Tetragonal Zr2PtSi2 from first principles

This crystal was modelled from Zr2RuSi2 (P4/mbm) by replacing Ru by Pt.

We optimised the atoms and lattice with plane-wave r2SCAN in our DFT code, keeping the symmetry. For comparison we relaxed it with PBEsol (our DFT code).

Computing times, on virtual CPUs of a shared AMD EPYC server
Method | k-points | One run
r2SCAN (our DFT code) | 5×5×7 | 24 s on 1 CPU
PBEsol (our DFT code) | 5×5×7 | 23 s on 1 CPU
rSCAN (VASP) | 5×5×7 | not given
mBEEF (VASP) | 5×5×7 | not given
HSE06 (our DFT code) | 5×5×7 | 49 s on 4 CPUs
One run is the wall time to compute the 10-atom cell from scratch, at fixed geometry with those k-points, plus any analysis of its bands, orbitals and charges, which differs between methods.

The resistivity is only the part that phonons cause in a perfect, ordered crystal, by the Boltzmann equation with harmonic phonons and no thermal expansion. In tests, half of 74 compounds measured 1.1 to 2 times r2SCAN's value, or 1.2 to 2.1 times PBEsol's, in part from their defects. A quarter measured more, carbides often several times as much, and a few about a third less than was computed. Spin-orbit coupling is left out, and can matter with Pt: in tests with Ta, W, Re, Ir and Pt, leaving it out put the resistivity 4 to 36% low. The mean over directions is the inverse of the mean conductivity, and is near a polycrystal's value.

The crystal is tetragonal (P4/mbm). Its primitive cell in fractional coordinates:
a, b, c = 6.383, 6.383, 4.128 Å; α, β, γ = 90°, 90°, 90°
Si 0.3693 0.8693 0.5
Si 0.6307 0.1307 0.5
Si 0.1307 0.3693 0.5
Si 0.8693 0.6307 0.5
Zr 0.1708 0.6708 0
Zr 0.8292 0.3292 0
Zr 0.3292 0.1708 0
Zr 0.6708 0.8292 0
Pt 0 0 0.5
Pt 0.5 0.5 0.5

Property | Method and value
Formation energy (eV/atom) | r2SCAN gives −1.085, PBEsol gives −1.103
Volume per atom (Å³) | r2SCAN gives 16.81, PBEsol gives 16.51
Resistivity from phonons at 300 K (mean over directions), in μΩ cm | r2SCAN gives 88.4, PBEsol gives 90.5
Bulk modulus (GPa) | PBEsol gives 178

It has no band gap in r2SCAN, and the states at the Fermi level are mainly Zr d. It has none in HSE06 either.

At 0 K, r2SCAN finds no imaginary vibration in a supercell of 120 atoms.